Relaxed structures: InSbSe3

Sheets with different numbers of (100) layers were taken from layered InSbSe3, stacked as in the bulk. Indices refer to the conventional cell of the ordered crystal (C2/m). Each sheet stands free in vacuum, and its atoms and in-plane lattice relaxed.

InSbSe3 (C2/m), relaxed in vdW-DF-C09 (SIESTA):
{"group": "C2/m", "cell": {"a": 18.717, "b": 4.023, "c": 6.983, "beta": 97.08}, "sites": [["In", "4i", 0.0999, 0, 0.7005], ["Sb", "4i", 0.1004, 0.5, 0.1988], ["Se", "2a", 0, 0, 0], ["Se", "2d", 0, 0.5, 0.5], ["Se", "4i", 0.1779, 0.5, 0.8876], ["Se", "4i", 0.1821, 0, 0.3993]]}

A sheet of InSbSe3 (C2/m), 1 layer, relaxed in r2SCAN+D3(BJ) (VASP):
10
Lattice="3.9756 0 0 0 6.8805 0 0 0 19.7214" pbc="T T F"
Se 0 2.323 6.518
Se 1.988 5.7 6.581
Sb 1.988 1.132 7.995
In 0 4.594 8.02
Se 0 0 9.861
Se 1.988 3.44 9.861
In 0 2.287 11.701
Sb 1.988 5.749 11.727
Se 1.988 1.18 13.14
Se 0 4.557 13.204

A sheet of InSbSe3 (C2/m), 1 layer, relaxed in PBE+D3(BJ) (VASP):
10
Lattice="3.9785 0 0 0 6.8778 0 0 0 19.7214" pbc="T T F"
Se 0 2.313 6.496
Se 1.989 5.7 6.554
Sb 1.989 1.131 8.001
In 0 4.588 8.01
Se 0 0 9.861
Se 1.989 3.439 9.861
In 0 2.29 11.711
Sb 1.989 5.747 11.72
Se 1.989 1.178 13.168
Se 0 4.564 13.226

A sheet of InSbSe3 (C2/m), 1 layer, relaxed in vdW-DF-C09 (SIESTA):
10
Lattice="3.9986 0 0 0 6.9208 0 0 0 19.7214" pbc="T T F"
Se 0 2.349 6.464
Se 1.999 5.72 6.536
Sb 1.999 1.143 7.977
In 0 4.619 8.003
Se 0 0 9.861
Se 1.999 3.46 9.861
In 0 2.302 11.718
Sb 1.999 5.778 11.744
Se 1.999 1.201 13.186
Se 0 4.572 13.257

A sheet of InSbSe3 (C2/m), 2 layers, relaxed in r2SCAN+D3(BJ) (VASP):
20
Lattice="3.9682 0 0 0 6.8943 0 0 0 28.9878" pbc="T T F"
Se 0 2.354 6.378
Se 1.984 5.732 6.446
Sb 1.984 1.152 7.856
In 0 4.622 7.887
Se 0 0.014 9.73
Se 1.984 3.466 9.725
In 0 2.307 11.562
Sb 1.984 5.773 11.593
Se 1.984 1.193 12.999
Se 0 4.574 13.079
Se 1.984 3.507 15.909
Se 0 6.888 15.988
Sb 0 2.309 17.395
In 1.984 5.774 17.426
Se 1.984 1.173 19.258
Se 0 4.616 19.262
Sb 0 0.035 21.132
In 1.984 3.459 21.1
Se 0 2.35 22.542
Se 1.984 5.727 22.61

A sheet of InSbSe3 (C2/m), 2 layers, relaxed in PBE+D3(BJ) (VASP):
20
Lattice="3.9737 0 0 0 6.9017 0 0 0 28.9878" pbc="T T F"
Se 0 2.339 6.479
Se 1.987 5.734 6.539
Sb 1.987 1.142 7.978
In 0 4.618 8
Se 0 0.002 9.846
Se 1.987 3.457 9.844
In 0 2.307 11.686
Sb 1.987 5.768 11.696
Se 1.987 1.175 13.134
Se 0 4.586 13.216
Se 1.987 3.504 15.772
Se 0 0.013 15.854
Sb 0 2.322 17.292
In 1.987 5.783 17.302
Se 1.987 1.187 19.142
Se 0 4.633 19.143
Sb 0 0.046 21.01
In 1.987 3.472 20.987
Se 0 2.356 22.449
Se 1.987 5.751 22.508

A sheet of InSbSe3 (C2/m), 2 layers, relaxed in vdW-DF-C09 (SIESTA):
20
Lattice="4.0023 0 0 0 6.9542 0 0 0 28.9878" pbc="T T F"
Se 0 2.38 6.435
Se 2.001 5.765 6.511
Sb 2.001 1.163 7.944
In 0 4.656 7.975
Se 0 0.013 9.832
Se 2.001 3.49 9.831
In 0 2.324 11.683
Sb 2.001 5.816 11.7
Se 2.001 1.205 13.146
Se 0 4.609 13.225
Se 2.001 3.543 15.763
Se 0 6.947 15.842
Sb 0 2.335 17.288
In 2.001 5.827 17.305
Se 2.001 1.184 19.156
Se 0 4.661 19.157
Sb 0 0.035 21.044
In 2.001 3.496 21.013
Se 0 2.387 22.477
Se 2.001 5.772 22.553
